Cubic W2MnSi from first principles

This crystal was modelled from Mo2MnSi (Fm-3m; itself made from MnFe2Si by substitution) by replacing Mo by W.

The geometry is from PBEsol (VASP, 500 eV cutoff) under symmetry constraints. Values from the machine-learned potential MACE-MPA-0 follow a separate relaxation.

Computing times, on virtual CPUs of a shared server
Method | k-points | One run
PBEsol (VASP) | 10×10×10 | 2.4 min on 1 CPU
MACE-MPA-0 | n/a | under 1 s on 1 CPU
One run is the wall time to compute the 4-atom cell from scratch, at fixed geometry with those k-points, plus any analysis of its bands, orbitals and charges, which differs between methods.

A machine-learned potential finds that this structure, once disturbed, distorts and gains at least 38 meV per atom. The density of states is a broadened average over interpolated bands, and can be 20% or more from the value at the Fermi level itself. The formation energy's elemental references include antiferromagnetic fcc Mn. The Fermi velocity is from interpolated bands, which at times puts it 10 to 20% too low. Bulk W2MnSi was computed with parallel spins. At its relaxed geometry under PBEsol, one antiparallel start ends about 20 meV per magnetic atom lower, so the moment, gap and stability given are not the ground state's.

data_W2MnSi
_symmetry_space_group_name_H-M 'Fm-3m'
_symmetry_Int_Tables_number 225
_cell_length_a 6.018
_cell_length_b 6.018
_cell_length_c 6.018
_cell_angle_alpha 90
_cell_angle_beta 90
_cell_angle_gamma 90
loop_
_atom_site_label
_atom_site_fract_x
_atom_site_fract_y
_atom_site_fract_z
Si1 0 0 0.5
Mn1 0 0 0
W1 0.25 0.25 0.25

At 0 K, MACE-MPA-0 finds it unstable against strain. In PBEsol it is unstable against its elements.

Property | Method and value
Formation energy (eV/atom) | PBEsol gives 0.052, MACE-MPA-0 gives 0.091
Spin moment per atom (μB) | PBEsol gives 0.41
Volume per atom (Å³) | PBEsol gives 13.62, MACE-MPA-0 gives 13.71
Density of states at E_F (states/eV per atom) | PBEsol gives 0.96
Mean Fermi velocity (10⁵ m/s) | PBEsol gives 3.8

It has no band gap in PBEsol, and the states at the Fermi level are mainly W d and Mn d. With 14×14×14 k-points in place of 10×10×10, PBEsol gives a spin moment per atom of 0.37 μB.